Tetragonal Ti2AuZn from first principles

This crystal was built from Ti2PdZn (I4/mmm) by replacing Pd by Au.

The geometry is from PBEsol (420 eV cutoff) under symmetry constraints. Values from the hybrid HSE06 follow a separate relaxation.

Computing times, on virtual CPUs of a shared Intel Xeon server
Method | k-points | One run
PBEsol | 13×13×13 | 64 s on 1 CPU
r2SCAN | 13×13×13 | 75 s on 1 CPU
HSE06 | 11×11×11 | 65 s on 8 CPUs
PBEsol+DMFT (w2dynamics) | 16×16×16 | not given
One run is the wall time to compute the 4-atom cell from scratch, at fixed geometry with those k-points, plus any analysis of its bands, orbitals and charges, which differs between methods. DMFT's k-points and times are for primitive cells, which can have fewer atoms, and one run covers its bands and all the iterations of its loop.

The plasma energy is the unscreened one, from the bands' slopes on the Fermi surface, which was sampled on a fine grid of its own, and not on the k-mesh. It is not the plasmon's energy, which is shifted by transitions between bands. Among metals that have been measured, Drude fits to optical data mostly come within 10% of such values for simple and noble metals. They are up to about 40% lower for transition metals and their compounds, and lower still for strongly correlated ones. The mean over directions is a root mean square. Spin-orbit coupling can matter with Au: in tests on metals with 5d elements, it lowered the plasma energy by 5% typically and 17% at most. The resistivity is only the part that phonons cause in a perfect, ordered crystal, by the Boltzmann equation with harmonic phonons and no thermal expansion. In tests, half of 74 compounds measured 1.1 to 2 times r2SCAN's value, or 1.2 to 2.1 times PBEsol's, in part from their defects. A quarter measured more, carbides often several times as much, and a few about a third less than was computed. Spin-orbit coupling is left out, and can matter with Au: in tests with Ta, W, Re, Ir and Pt, leaving it out put the resistivity 4 to 36% low. The mean over directions is the inverse of the mean conductivity, and is near a polycrystal's value. HSE06 tends to make a metal's bands too wide and its moments too large, so a GGA is often nearer to measurement.

The crystal is tetragonal (I4/mmm). Its primitive cell in POSCAR format:
Ti2AuZn
1.0
-1.9597 1.9597 4.0399
1.9597 -1.9597 4.0399
1.9597 1.9597 -4.0399
Ti Zn Au
2 1 1
Direct
0.75 0.25 0.5
0.25 0.75 0.5
0.5 0.5 0
0 0 0

Method | Formation energy (eV/atom) | Volume per atom (Å³) | Resistivity from phonons at 300 K (mean over directions), in μΩ cm | Drude plasma energy (mean over directions), in eV
PBEsol | −0.337 | 15.51 | 23.2 | 5.71
HSE06 | −0.252 | 16.03 | n/a | n/a

It has no band gap in PBEsol, and the states at the Fermi level are mainly Ti d. It has none in HSE06 either. Dynamical mean-field theory (PBEsol+DMFT in w2dynamics; U = 3.7 eV and J = 0.57 eV on Ti d) describes the paramagnet at 600 K. Such results depend on U and J. The paramagnet is a Fermi liquid. It has a mass enhancement of 1.4 and no large unscreened d moment.

At 0 K, PBEsol finds no imaginary vibration in a supercell of 500 atoms.